Ta2NbVO10 (Pm)

This crystal was modelled from TaVO5 (Pmn21; itself made from Ta2O5 by substitution) by replacing 50% of the V by Nb in an ordered pattern.

PBEsol: plane-wave DFT (VASP), gave the structure
HSE06: hybrid DFT (VASP), at the PBEsol geometry
CHGNet 0.3.0: machine-learned potential, relaxed for itself

Computing times, on virtual CPUs of a shared server
Method | k-points | One run
PBEsol (VASP) | 7×7×2 | 6.7 min on 1 CPU
r2SCAN (VASP) | 7×7×2 | 7.5 min on 2 CPUs
HSE06 (VASP) | 4×4×1 | 6.7 min on 8 CPUs
CHGNet 0.3.0 | n/a | under 1 s on 1 CPU
One run is the wall time to compute the 14-atom cell from scratch, at fixed geometry with those k-points, plus any analysis of its bands, orbitals and charges, which differs between methods.

In PBEsol, the conduction edge lies off the points of symmetry and was only roughly located, which at times puts the electron mass 10% or more off.

The crystal is monoclinic (Pm). Its primitive cell in POSCAR format:
Ta2NbVO10
1.0
3.7854 0 0
0 3.8997 0.0023
0 0.0073 12.6821
O Nb V Ta
10 1 1 2
Direct
0.5 0.9984 0.8197
0 0.0026 0.6885
0 0.0078 0.305
0.5 0.9899 0.1769
0 0.5001 0.1506
0.5 0.5206 0.3484
0.5 0.514 0.6505
0.5 0.0122 0.4964
0 0.9917 0.0112
0 0.4879 0.8614
0.5 0.0511 0.6431
0 0.9115 0.1462
0 0.9669 0.8587
0.5 0.0454 0.3433

Ta has 6 O at 1.85 to 2.16 Å; Nb has 6 O at 1.81 to 2.25 Å; V has 5 O at 1.61 to 2.05 Å.

Property | Method and value
Band gap (eV) | PBEsol gives 1.51, HSE06 gives 2.95
Formation energy (eV/atom) | PBEsol gives −2.713
Volume per atom (Å³) | PBEsol gives 13.37, CHGNet 0.3.0 gives 13.90
Harmonic-mean electron mass (m_e) | PBEsol gives 2.833
Harmonic-mean hole mass (m_e) | PBEsol gives 2.45

In PBEsol the gap is indirect; the valence edge is mainly O p; the conduction edge is mainly V d.

At 0 K, CHGNet 0.3.0 finds it unstable, with imaginary vibration at the zone centre (down to 182i cm⁻¹).